Relaxed structures from a DFT study of As on N's site in BN (F-43m)

They can include metastable forms and reference structures, such as a clean host or a free molecule. Learned potentials proposed many of the starting structures, and made any amorphous part.

A periodic cell (AsB64N63), relaxed in r2SCAN:
128
Lattice="-7.2194 0 7.2194 0 7.2194 7.2194 -7.2194 7.2194 0" pbc="T T T"
B -3.611 1.805 1.807
B -5.412 3.606 1.807
B -1.827 3.631 1.804
B -3.586 5.39 1.804
B -0.144 1.949 1.95
B -5.268 7.072 1.95
N -2.714 2.71 2.709
N -4.507 4.503 2.71
N -6.308 6.265 2.756
N -8.172 8.128 2.756
B -5.412 1.805 3.608
B -3.609 3.608 3.61
B -9.024 5.412 3.611
B -5.415 5.39 3.633
B -1.804 5.413 3.61
B -7.221 7.216 3.625
B -3.586 7.219 3.633
B -9.047 9.021 3.633
B -5.411 9.025 3.625
B -7.217 10.851 3.633
N -4.507 2.709 4.502
N -6.316 4.51 4.511
N -2.706 4.511 4.511
N -8.123 6.313 4.515
N -4.507 6.312 4.519
N -9.926 8.12 4.51
N -6.316 8.12 4.514
N -8.125 9.929 4.519
B -9.024 3.609 5.414
B -5.415 3.631 5.392
B -10.827 5.412 5.414
B -7.219 5.414 5.416
B -3.609 5.413 5.415
B -9.023 7.217 5.416
B -5.412 7.216 5.417
B -1.827 7.22 5.391
B -10.805 9.021 5.391
B -7.221 9.025 5.417
B -3.61 9.024 5.416
B -9.023 10.827 5.415
B -5.413 10.827 5.416
B -7.217 12.609 5.391
N -6.309 2.756 6.265
N -8.123 4.515 6.313
N -4.507 4.519 6.312
N -9.921 6.313 6.313
N -6.316 6.316 6.316
N -2.714 6.312 6.312
N -11.68 8.128 6.265
N -8.12 8.12 6.316
N -4.512 8.121 6.316
N -9.918 9.929 6.312
N -6.315 9.925 6.316
N -8.125 11.722 6.312
B -5.269 1.948 7.075
B -0.144 7.073 7.074
B -7.221 3.623 7.217
B -9.023 5.414 7.219
B -5.412 5.415 7.218
B -10.813 7.215 7.217
B -7.218 7.218 7.22
B -3.611 7.216 7.218
B -9.021 9.025 7.218
B -5.414 9.023 7.22
B -1.819 9.026 7.217
B -7.22 10.825 7.218
B -3.609 10.827 7.219
B -10.805 10.851 7.222
B -9.047 12.609 7.222
B -5.411 12.618 7.217
N -8.171 2.756 8.127
N -9.926 4.511 8.12
N -6.316 4.514 8.12
N -11.681 6.265 8.127
N -8.12 6.316 8.12
N -4.512 6.316 8.121
As -13.536 8.119 8.121
N -9.922 8.12 8.12
N -6.316 8.12 8.12
N -2.709 8.12 8.12
N -8.12 9.925 8.121
N -4.512 9.925 8.12
N -11.68 9.976 8.112
N -9.926 11.73 8.121
N -6.316 11.727 8.12
N -8.172 13.484 8.112
B -5.411 3.623 9.027
B -7.22 5.415 9.026
B -9.021 7.216 9.026
B -5.414 7.218 9.024
B -1.819 7.215 9.027
B -10.813 9.025 9.027
B -7.218 9.023 9.024
B -9.023 10.827 9.025
B -10.829 12.633 9.025
B -7.221 12.617 9.027
N -8.125 4.519 9.929
N -9.918 6.312 9.929
N -6.316 6.316 9.924
N -8.12 8.121 9.925
N -4.512 8.12 9.924
N -9.921 9.927 9.927
N -6.316 9.925 9.924
N -11.728 11.735 9.927
N -8.123 11.725 9.927
N -9.93 13.533 9.927
N -11.68 8.112 9.975
N -13.543 9.976 9.975
B -7.221 7.216 10.827
B -9.023 9.023 10.829
B -10.827 10.828 10.83
B -7.219 10.827 10.829
B -12.632 12.633 10.829
B -10.829 14.437 10.829
N -8.125 6.312 11.722
N -9.926 8.121 11.73
N -6.316 8.12 11.727
N -11.728 9.927 11.734
N -8.123 9.927 11.725
N -13.535 11.73 11.73
N -9.926 11.73 11.73
N -11.728 13.533 11.725
B -5.411 7.215 12.619
B -7.221 9.025 12.619
N -8.171 8.113 13.484
N -9.93 9.928 13.533
N -11.728 11.726 13.533
N -13.543 13.484 13.484

A periodic cell (AsB64N63, charge +2), relaxed in r2SCAN:
128
Lattice="-7.2194 0 7.2194 0 7.2194 7.2194 -7.2194 7.2194 0" pbc="T T T"
B -3.61 3.607 0.002
B -1.824 0.016 1.815
B -3.614 1.809 1.807
B -5.408 3.602 1.807
B -1.833 3.639 1.808
B -7.201 5.391 1.817
B -3.579 5.383 1.808
B -0.144 1.982 1.952
B -5.241 7.067 1.953
N -2.714 2.711 2.716
N -4.506 4.503 2.714
N -6.304 6.269 2.761
N -8.163 8.13 2.758
B -1.827 1.817 3.639
B -3.606 3.613 3.604
B -0.005 3.639 3.643
B -9.023 5.413 3.611
B -5.402 5.387 3.64
B -7.218 7.216 3.642
B -3.579 7.212 3.643
B -5.412 9.024 3.643
N -4.509 2.708 4.508
N -6.318 4.504 4.518
N -2.707 4.509 4.516
N -8.123 6.313 4.518
N -4.504 6.308 4.527
N -9.932 8.118 4.517
N -6.316 8.12 4.521
N -8.129 9.932 4.527
B -3.575 1.819 5.374
B -5.4 3.642 5.374
B -1.802 3.613 5.41
B -7.22 5.416 5.423
B -3.605 5.415 5.409
B -9.021 7.216 5.423
B -5.411 7.216 5.426
B -7.221 9.025 5.426
B -3.611 9.024 5.42
B -5.413 10.825 5.42
N -6.322 2.724 6.289
N -8.123 4.514 6.315
N -4.511 4.508 6.317
N -9.924 6.315 6.315
N -6.316 6.314 6.321
N -2.707 6.313 6.316
N -11.717 8.113 6.292
N -8.123 8.12 6.321
N -4.51 8.12 6.32
N -9.928 9.925 6.318
N -6.317 9.926 6.319
N -8.122 11.728 6.316
B -5.236 1.985 6.976
B -0.128 7.086 6.982
B -7.236 3.639 7.23
B -3.579 3.639 7.181
B -9.024 5.414 7.223
B -5.417 5.421 7.225
B -1.82 5.396 7.186
B -10.801 7.199 7.232
B -7.218 7.218 7.224
B -3.614 7.22 7.221
B -9.016 9.018 7.225
B -5.414 9.023 7.223
B -1.829 9.034 7.222
B -7.216 10.82 7.223
B -5.403 12.606 7.221
N -8.172 2.76 8.133
N -9.926 4.51 8.123
N -6.32 4.513 8.124
N -11.678 6.262 8.134
N -8.122 6.315 8.122
N -4.512 6.316 8.121
N -9.925 8.116 8.124
N -6.316 8.12 8.121
N -2.707 8.124 8.122
N -11.759 9.898 8.136
N -8.122 9.924 8.121
N -4.51 9.926 8.122
N -9.928 11.727 8.127
N -6.313 11.729 8.122
N -8.112 13.541 8.13
As -13.562 8.093 8.179
B -5.437 3.634 9.044
B -7.226 5.42 9.03
B -3.616 5.42 9.026
B -9.017 7.21 9.03
B -5.416 7.22 9.022
B -10.805 8.998 9.044
B -7.216 9.02 9.023
B -9.017 10.819 9.027
N -8.128 4.519 9.934
N -9.919 6.309 9.934
N -6.317 6.315 9.923
N -8.122 8.119 9.923
N -4.511 8.122 9.924
N -9.927 9.924 9.922
N -6.315 9.925 9.924
N -11.731 11.73 9.922
N -8.12 11.729 9.923
N -9.925 13.536 9.922
N -11.677 8.105 9.987
N -13.55 9.981 9.988
B -9.024 5.414 10.825
B -5.416 5.414 10.825
B -7.223 7.214 10.815
B -3.612 7.218 10.823
B -9.022 9.02 10.825
B -5.414 9.022 10.814
B -10.829 10.827 10.831
B -7.218 10.824 10.824
N -8.125 6.311 11.723
N -9.923 8.121 11.734
N -6.317 8.119 11.719
N -11.728 9.928 11.737
N -8.123 9.928 11.721
N -13.535 11.732 11.733
N -9.925 11.731 11.727
N -11.727 13.533 11.721
B -7.222 5.382 12.593
B -9.053 7.214 12.595
B -5.416 7.205 12.59
B -7.23 9.021 12.59
B -9.027 10.83 12.632
B -10.827 12.629 12.632
N -8.16 8.119 13.481
N -9.928 9.927 13.534
N -11.728 11.727 13.533
N -13.538 13.492 13.48

A periodic cell (AsB64N63, charge +2, atomic moments summing to 1.7 μB), relaxed in r2SCAN:
128
Lattice="-7.2194 0 7.2194 0 7.2194 7.2194 -7.2194 7.2194 0" pbc="T T T"
B -1.84 3.645 1.812
B -3.573 5.376 1.812
B -0.179 1.989 1.938
B -5.235 7.032 1.938
N -2.716 2.711 2.713
N -4.506 4.501 2.713
N -6.307 6.273 2.743
N -8.159 8.129 2.741
B -1.831 1.818 3.637
B -3.608 3.609 3.611
B -0.013 3.638 3.638
B -5.401 5.383 3.637
B -1.805 5.412 3.609
B -7.217 7.218 3.634
B -3.58 7.203 3.638
B -5.413 9.025 3.632
N -4.51 2.707 4.508
N -6.318 4.509 4.513
N -2.706 4.511 4.513
N -8.122 6.315 4.51
N -4.506 6.309 4.519
N -9.927 8.118 4.512
N -6.315 8.122 4.512
N -8.127 9.931 4.519
B -3.577 1.818 5.383
B -5.401 3.642 5.382
B -1.806 3.608 5.413
B -7.219 5.419 5.418
B -3.609 5.411 5.413
B -0.012 5.381 5.383
B -9.018 7.217 5.418
B -5.412 7.218 5.422
B -1.835 7.202 5.384
B -7.219 9.023 5.421
B -3.613 9.023 5.417
B -5.413 10.824 5.417
N -6.316 2.737 6.287
N -8.121 4.516 6.312
N -4.51 4.516 6.315
N -9.921 6.315 6.313
N -6.316 6.317 6.315
N -2.711 6.312 6.314
N -11.703 8.12 6.289
N -8.12 8.12 6.316
N -4.511 8.121 6.315
N -9.922 9.926 6.315
N -6.316 9.925 6.315
N -8.124 11.724 6.313
B -5.234 1.989 7.029
B -0.178 7.034 7.031
B -7.23 3.642 7.223
B -3.578 3.64 7.2
B -9.021 5.415 7.218
B -5.416 5.425 7.221
B -1.833 5.382 7.2
B -10.797 7.206 7.223
B -7.217 7.219 7.222
B -3.619 7.219 7.219
B -9.013 9.02 7.221
B -5.416 9.021 7.221
B -1.835 9.034 7.224
B -7.217 10.816 7.22
B -3.61 10.825 7.22
B -5.402 12.6 7.223
N -8.18 2.768 8.128
N -9.925 4.511 8.12
N -6.318 4.517 8.121
N -11.67 6.254 8.128
N -8.122 6.315 8.12
N -4.512 6.318 8.121
N -9.922 8.117 8.121
N -6.316 8.12 8.121
N -2.714 8.124 8.12
N -8.12 9.923 8.121
N -4.512 9.924 8.118
N -11.703 9.954 8.122
N -9.925 11.731 8.126
N -6.312 11.722 8.119
N -8.147 13.507 8.123
As -13.537 8.119 8.152
B -5.42 3.639 9.032
B -7.222 5.424 9.027
B -3.615 5.42 9.027
B -9.014 7.215 9.027
B -5.418 7.22 9.024
B -1.833 7.227 9.028
B -10.8 9.016 9.031
B -7.217 9.019 9.024
B -3.619 9.028 9.028
B -9.016 10.821 9.027
B -5.409 10.817 9.028
B -7.21 12.6 9.03
N -8.126 4.521 9.931
N -9.917 6.311 9.931
N -6.317 6.316 9.927
N -8.121 8.119 9.927
N -4.512 8.121 9.925
N -9.923 9.925 9.924
N -6.315 9.923 9.925
N -11.731 11.733 9.925
N -8.12 11.728 9.924
N -9.927 13.537 9.924
N -11.692 8.11 9.96
N -13.546 9.967 9.962
B -5.414 5.417 10.826
B -7.219 7.218 10.821
B -3.613 7.218 10.825
B -9.02 9.023 10.826
B -5.413 9.022 10.82
B -10.827 10.828 10.83
B -7.218 10.823 10.825
B -9.025 12.631 10.83
N -8.124 6.313 11.727
N -9.922 8.121 11.733
N -6.316 8.12 11.729
N -11.73 9.925 11.731
N -8.122 9.927 11.727
N -13.536 11.733 11.732
N -9.926 11.73 11.728
N -11.729 13.533 11.727
B -5.411 7.214 12.603
B -7.221 9.027 12.603
B -9.027 10.83 12.634
B -10.826 12.629 12.634
N -8.148 8.121 13.509
N -9.93 9.925 13.533
N -11.73 11.724 13.533
N -13.536 13.504 13.507

A periodic cell (AsB64N63, charge +4), relaxed in r2SCAN:
128
Lattice="-7.2194 0 7.2194 0 7.2194 7.2194 -7.2194 7.2194 0" pbc="T T T"
B -1.849 3.654 1.814
B -3.565 5.367 1.814
B -0.206 2.021 1.936
B -5.213 7.007 1.936
N -2.714 2.712 2.713
N -4.504 4.5 2.714
N -6.307 6.277 2.735
N -8.144 8.123 2.723
B -1.836 1.835 3.638
B -3.607 3.612 3.606
B -0.026 3.645 3.639
B -9.024 5.412 3.611
B -5.39 5.377 3.638
B -1.808 5.411 3.606
B -7.213 7.215 3.64
B -3.576 7.19 3.638
B -5.414 9.02 3.639
N -4.508 2.708 4.514
N -6.316 4.506 4.516
N -2.706 4.51 4.514
N -8.12 6.317 4.51
N -4.505 6.308 4.516
N -9.929 8.118 4.515
N -6.315 8.12 4.512
N -8.126 9.931 4.514
B -3.562 1.841 5.37
B -9.026 3.612 5.413
B -1.803 3.608 5.405
B -5.384 3.655 5.371
B -7.219 5.421 5.42
B -3.61 5.414 5.405
B -0.033 5.367 5.372
B -9.015 7.216 5.421
B -5.413 7.219 5.426
B -1.85 7.183 5.372
B -7.217 9.02 5.426
B -3.617 9.024 5.42
B -5.413 10.819 5.42
N -6.322 2.72 6.311
N -8.122 4.518 6.312
N -4.506 4.514 6.314
N -9.921 6.316 6.313
N -6.314 6.317 6.315
N -2.709 6.311 6.315
N -11.73 8.111 6.322
N -8.12 8.121 6.316
N -4.512 8.12 6.316
N -9.923 9.929 6.314
N -6.318 9.924 6.315
N -8.125 11.726 6.314
B -5.2 2.031 6.987
B -0.22 6.999 6.987
B -7.235 3.659 7.227
B -3.567 3.652 7.178
B -9.019 5.418 7.22
B -5.418 5.433 7.223
B -1.844 5.371 7.178
B -10.783 7.199 7.233
B -7.215 7.221 7.222
B -3.627 7.223 7.223
B -9.006 9.017 7.223
B -5.417 9.02 7.222
B -1.852 9.04 7.229
B -7.213 10.808 7.223
B -3.613 10.822 7.219
B -5.396 12.583 7.23
N -8.183 2.77 8.126
N -9.925 4.509 8.119
N -6.318 4.52 8.121
N -11.665 6.248 8.129
N -8.12 6.317 8.121
N -4.512 6.317 8.122
N -9.919 8.117 8.122
N -6.316 8.12 8.121
N -2.714 8.123 8.122
N -11.728 9.93 8.131
N -8.12 9.923 8.121
N -4.512 9.923 8.121
N -9.925 11.731 8.129
N -6.313 11.721 8.122
N -8.123 13.531 8.132
As -13.531 8.118 8.178
B -5.425 3.653 9.032
B -7.222 5.431 9.026
B -3.619 5.424 9.029
B -9.008 7.214 9.027
B -5.419 7.223 9.022
B -1.846 7.229 9.03
B -10.787 9.01 9.033
B -7.214 9.018 9.023
B -3.625 9.026 9.027
B -9.013 10.816 9.028
B -5.409 10.81 9.027
B -7.206 12.587 9.034
N -8.127 4.521 9.932
N -9.916 6.308 9.933
N -6.317 6.317 9.928
N -8.119 8.119 9.928
N -4.513 8.121 9.928
N -9.923 9.923 9.925
N -6.314 9.922 9.928
N -13.541 9.956 9.947
N -11.733 11.734 9.926
N -8.12 11.725 9.925
N -9.929 13.538 9.925
N -11.697 8.113 9.951
B -5.415 5.422 10.826
B -7.217 7.22 10.813
B -3.618 7.219 10.825
B -9.015 9.022 10.824
B -5.414 9.021 10.814
B -10.827 10.829 10.83
B -7.217 10.819 10.826
N -8.123 6.314 11.733
N -9.921 8.123 11.736
N -6.316 8.121 11.729
N -11.733 9.924 11.729
N -8.12 9.923 11.731
N -13.535 11.734 11.735
N -9.925 11.73 11.728
N -11.733 13.537 11.732
B -5.417 7.218 12.596
B -7.217 9.024 12.594
B -10.825 12.629 12.633
N -8.129 8.13 13.534
N -9.931 9.925 13.532
N -11.73 11.724 13.532
N -13.529 13.526 13.534

A periodic cell (AsB64N63, charge +1, atomic moments summing to 0.8 μB), relaxed in r2SCAN:
128
Lattice="-7.2194 0 7.2194 0 7.2194 7.2194 -7.2194 7.2194 0" pbc="T T T"
B -3.609 3.608 0.001
B -1.822 0.008 1.814
B -3.612 1.808 1.808
B -5.409 3.604 1.808
B -1.83 3.634 1.807
B -7.209 5.393 1.815
B -3.583 5.387 1.806
B -0.15 1.958 1.952
B -5.264 7.063 1.952
N -2.714 2.711 2.713
N -4.506 4.503 2.712
N -6.305 6.264 2.76
N -8.17 8.131 2.759
B -1.829 1.808 3.637
B -3.608 3.609 3.607
B -0.003 3.634 3.637
B -9.023 5.413 3.611
B -5.41 5.387 3.637
B -1.805 5.412 3.608
B -7.22 7.216 3.634
B -3.584 7.214 3.637
B -5.412 9.025 3.634
N -4.507 2.709 4.503
N -6.316 4.508 4.513
N -2.707 4.51 4.513
N -8.123 6.313 4.517
N -4.506 6.31 4.522
N -9.928 8.121 4.513
N -6.316 8.12 4.518
N -8.126 9.931 4.522
B -3.582 1.807 5.383
B -5.41 3.636 5.383
B -1.804 3.609 5.412
B -7.219 5.415 5.418
B -3.608 5.413 5.412
B -0.003 5.386 5.383
B -9.022 7.218 5.418
B -5.411 7.216 5.421
B -1.831 7.213 5.384
B -7.222 9.025 5.421
B -3.61 9.023 5.418
B -5.413 10.826 5.418
N -6.313 2.747 6.268
N -8.123 4.514 6.313
N -4.508 4.514 6.313
N -9.922 6.314 6.313
N -6.316 6.315 6.318
N -2.71 6.313 6.314
N -11.693 8.123 6.27
N -8.122 8.12 6.318
N -4.511 8.121 6.318
N -9.923 9.928 6.313
N -6.316 9.926 6.317
N -8.123 11.726 6.314
B -5.272 1.948 7.023
B -0.141 7.073 7.023
B -7.227 3.63 7.222
B -3.589 3.628 7.203
B -9.023 5.413 7.221
B -5.413 5.417 7.22
B -1.823 5.393 7.202
B -10.807 7.209 7.222
B -7.218 7.218 7.221
B -3.613 7.218 7.22
B -9.02 9.023 7.22
B -5.414 9.023 7.221
B -1.824 9.031 7.222
B -7.218 10.822 7.22
B -5.405 12.611 7.221
N -8.171 2.758 8.13
N -9.926 4.51 8.122
N -6.317 4.514 8.122
N -11.68 6.264 8.13
N -8.122 6.315 8.12
N -4.511 6.315 8.121
N -9.924 8.119 8.122
N -6.316 8.12 8.12
N -2.709 8.122 8.121
N -11.714 9.942 8.121
N -8.122 9.925 8.121
N -4.511 9.925 8.12
N -9.925 11.73 8.121
N -6.315 11.727 8.121
N -8.137 13.517 8.121
As -13.535 8.12 8.154
B -5.423 3.628 9.035
B -7.223 5.418 9.027
B -3.612 5.416 9.025
B -9.02 7.213 9.028
B -5.415 7.219 9.022
B -10.809 9.014 9.034
B -7.217 9.021 9.022
B -9.021 10.824 9.025
N -8.126 4.519 9.931
N -9.918 6.31 9.932
N -6.316 6.316 9.923
N -8.121 8.12 9.923
N -4.511 8.12 9.923
N -9.923 9.926 9.925
N -6.316 9.925 9.923
N -11.73 11.734 9.925
N -8.122 11.727 9.925
N -9.928 13.535 9.924
N -11.681 8.11 9.978
N -13.546 9.976 9.979
B -5.415 5.414 10.827
B -7.221 7.216 10.819
B -3.61 7.219 10.826
B -9.022 9.022 10.826
B -5.411 9.025 10.82
B -10.828 10.828 10.83
B -7.218 10.826 10.827
N -8.124 6.312 11.723
N -9.923 8.12 11.733
N -6.316 8.12 11.721
N -11.728 9.927 11.736
N -8.123 9.927 11.723
N -13.536 11.732 11.732
N -9.925 11.73 11.728
N -11.728 13.532 11.723
B -5.41 7.214 12.602
B -7.222 9.027 12.603
B -9.025 10.829 12.633
B -10.826 12.63 12.633
N -8.159 8.118 13.488
N -9.929 9.926 13.533
N -11.729 11.726 13.533
N -13.538 13.494 13.487

A periodic cell (AsB64N63, charge +3, atomic moments summing to 0.8 μB), relaxed in r2SCAN:
128
Lattice="-7.2194 0 7.2194 0 7.2194 7.2194 -7.2194 7.2194 0" pbc="T T T"
B -1.842 3.648 1.813
B -3.571 5.374 1.813
B -0.179 2.003 1.942
B -5.225 7.031 1.942
N -2.716 2.712 2.715
N -4.506 4.501 2.715
N -6.307 6.275 2.746
N -8.156 8.129 2.743
B -1.832 1.825 3.638
B -3.606 3.612 3.605
B -0.015 3.642 3.641
B -9.024 5.414 3.612
B -5.397 5.383 3.639
B -1.806 5.413 3.607
B -7.218 7.216 3.641
B -3.579 7.201 3.64
B -5.415 9.024 3.642
N -4.509 2.709 4.512
N -6.317 4.506 4.517
N -2.708 4.511 4.517
N -8.122 6.316 4.516
N -4.505 6.309 4.521
N -9.931 8.119 4.516
N -6.318 8.12 4.516
N -8.128 9.932 4.521
B -3.57 1.83 5.372
B -5.392 3.649 5.373
B -1.802 3.611 5.407
B -7.22 5.419 5.421
B -3.608 5.416 5.407
B -0.017 5.375 5.375
B -9.019 7.218 5.423
B -5.413 7.218 5.425
B -1.841 7.199 5.376
B -7.22 9.024 5.426
B -3.616 9.024 5.421
B -5.414 10.822 5.421
N -6.321 2.723 6.301
N -8.123 4.517 6.314
N -4.508 4.512 6.316
N -9.924 6.316 6.315
N -6.316 6.317 6.318
N -2.709 6.313 6.317
N -11.72 8.114 6.304
N -8.122 8.121 6.319
N -4.512 8.119 6.318
N -9.926 9.928 6.316
N -6.318 9.925 6.318
N -8.124 11.728 6.316
B -5.216 2.008 6.985
B -0.181 7.032 6.988
B -7.237 3.649 7.228
B -3.573 3.646 7.179
B -9.022 5.417 7.222
B -5.419 5.427 7.223
B -1.835 5.382 7.183
B -10.792 7.201 7.231
B -7.217 7.22 7.224
B -3.621 7.222 7.223
B -9.011 9.019 7.224
B -5.415 9.021 7.223
B -1.841 9.039 7.226
B -7.216 10.815 7.223
B -3.613 10.824 7.22
B -5.4 12.593 7.226
N -8.181 2.769 8.13
N -9.927 4.51 8.121
N -6.32 4.516 8.122
N -11.671 6.253 8.131
N -8.122 6.317 8.123
N -4.513 6.317 8.12
N -9.921 8.117 8.123
N -6.316 8.121 8.122
N -2.71 8.124 8.122
N -11.742 9.917 8.136
N -8.121 9.924 8.122
N -4.512 9.925 8.123
N -9.928 11.73 8.13
N -6.314 11.725 8.123
N -8.119 13.537 8.133
As -13.544 8.11 8.18
B -5.432 3.644 9.039
B -7.225 5.426 9.028
B -3.62 5.423 9.029
B -9.013 7.213 9.03
B -5.418 7.222 9.023
B -1.836 7.233 9.035
B -10.796 9.005 9.038
B -7.215 9.019 9.024
B -3.62 9.028 9.027
B -9.015 10.818 9.028
B -5.409 10.816 9.028
B -7.204 12.598 9.036
N -8.128 4.522 9.935
N -9.918 6.309 9.935
N -6.318 6.317 9.926
N -8.12 8.119 9.927
N -4.513 8.122 9.926
N -9.925 9.925 9.925
N -6.315 9.924 9.927
N -11.732 11.733 9.925
N -8.121 11.727 9.925
N -9.928 13.537 9.925
N -11.69 8.11 9.967
N -13.548 9.97 9.97
B -5.416 5.419 10.826
B -7.22 7.217 10.816
B -3.616 7.22 10.825
B -9.019 9.021 10.825
B -5.415 9.022 10.815
B -10.829 10.828 10.832
B -7.218 10.822 10.826
N -8.125 6.314 11.73
N -9.923 8.123 11.736
N -6.317 8.121 11.727
N -11.731 9.926 11.734
N -8.122 9.926 11.727
N -13.535 11.734 11.735
N -9.926 11.731 11.728
N -11.73 13.535 11.727
B -5.415 7.213 12.594
B -7.224 9.024 12.594
B -9.027 10.831 12.633
B -10.826 12.63 12.633
N -8.144 8.124 13.511
N -9.93 9.926 13.533
N -11.73 11.726 13.533
N -13.535 13.508 13.507

A periodic cell (AsB64N63, charge +3, atomic moments summing to 2.5 μB), relaxed in r2SCAN:
128
Lattice="-7.2194 0 7.2194 0 7.2194 7.2194 -7.2194 7.2194 0" pbc="T T T"
B -1.84 3.644 1.82
B -3.574 5.378 1.82
B -0.199 2.005 2.005
B -5.215 7.016 2.006
N -2.712 2.71 2.71
N -4.508 4.506 2.71
N -6.318 6.285 2.738
N -8.151 8.119 2.737
B -1.841 1.827 3.644
B -3.609 3.609 3.61
B -0.021 3.645 3.644
B -9.025 5.412 3.613
B -5.393 5.377 3.644
B -1.805 5.413 3.609
B -7.22 7.218 3.645
B -3.574 7.195 3.644
B -5.413 9.024 3.645
N -4.508 2.71 4.506
N -6.319 4.512 4.511
N -2.707 4.511 4.511
N -8.122 6.316 4.515
N -4.508 6.312 4.517
N -9.926 8.118 4.511
N -6.316 8.121 4.517
N -8.126 9.93 4.517
B -3.577 1.824 5.381
B -9.025 3.61 5.415
B -5.396 3.643 5.381
B -1.806 3.61 5.413
B -10.828 5.412 5.415
B -7.219 5.419 5.421
B -3.608 5.412 5.413
B -0.018 5.38 5.381
B -9.018 7.218 5.421
B -5.414 7.218 5.427
B -1.837 7.198 5.381
B -7.219 9.024 5.427
B -3.615 9.023 5.421
B -5.414 10.823 5.421
N -6.316 2.739 6.285
N -8.122 4.514 6.317
N -4.508 4.517 6.313
N -9.923 6.315 6.317
N -6.316 6.317 6.317
N -2.712 6.312 6.312
N -11.699 8.121 6.286
N -8.121 8.122 6.317
N -4.512 8.12 6.317
N -9.921 9.93 6.313
N -6.317 9.925 6.317
N -8.126 11.725 6.312
B -5.222 1.999 7.032
B -0.192 7.023 7.032
B -7.22 3.643 7.219
B -3.575 3.644 7.197
B -9.019 5.418 7.222
B -5.414 5.426 7.22
B -1.839 5.378 7.197
B -10.795 7.217 7.219
B -7.217 7.221 7.222
B -3.621 7.218 7.219
B -9.011 9.024 7.22
B -5.417 9.02 7.222
B -1.838 9.024 7.219
B -7.22 10.816 7.219
B -3.614 10.823 7.222
B -5.413 12.598 7.219
N -8.15 2.735 8.124
N -9.926 4.511 8.123
N -6.317 4.516 8.121
N -11.703 6.287 8.124
N -8.121 6.317 8.122
N -4.512 6.317 8.121
As -13.535 8.121 8.123
N -9.922 8.121 8.122
N -6.317 8.121 8.121
N -2.712 8.121 8.121
N -8.121 9.925 8.121
N -4.513 9.925 8.122
N -11.695 9.963 8.123
N -9.927 11.73 8.127
N -6.317 11.725 8.121
N -8.158 13.498 8.123
B -5.412 3.645 9.026
B -7.218 5.427 9.025
B -3.615 5.42 9.026
B -9.011 7.219 9.024
B -5.417 7.221 9.022
B -1.841 7.216 9.026
B -10.793 9.026 9.026
B -7.216 9.02 9.022
B -3.622 9.023 9.025
B -9.018 10.822 9.026
B -5.414 10.815 9.025
B -7.221 12.596 9.026
N -8.125 4.517 9.929
N -9.921 6.313 9.929
N -6.317 6.317 9.926
N -8.121 8.12 9.926
N -4.513 8.121 9.926
N -9.922 9.927 9.928
N -6.316 9.925 9.926
N -11.731 11.734 9.928
N -8.122 11.727 9.928
N -9.93 13.535 9.928
N -11.702 8.122 9.956
N -13.535 9.956 9.957
B -5.414 5.419 10.825
B -7.219 7.219 10.817
B -3.615 7.218 10.825
B -9.018 9.024 10.825
B -5.415 9.023 10.817
B -10.828 10.829 10.832
B -7.219 10.823 10.825
N -8.125 6.312 11.725
N -9.927 8.123 11.73
N -6.317 8.121 11.727
N -11.731 9.926 11.735
N -8.122 9.927 11.728
N -13.534 11.73 11.73
N -9.926 11.73 11.732
N -11.731 13.535 11.728
B -5.413 7.217 12.6
B -7.22 9.025 12.6
N -8.153 8.12 13.505
N -9.93 9.927 13.537
N -11.73 11.727 13.537
N -13.537 13.502 13.504
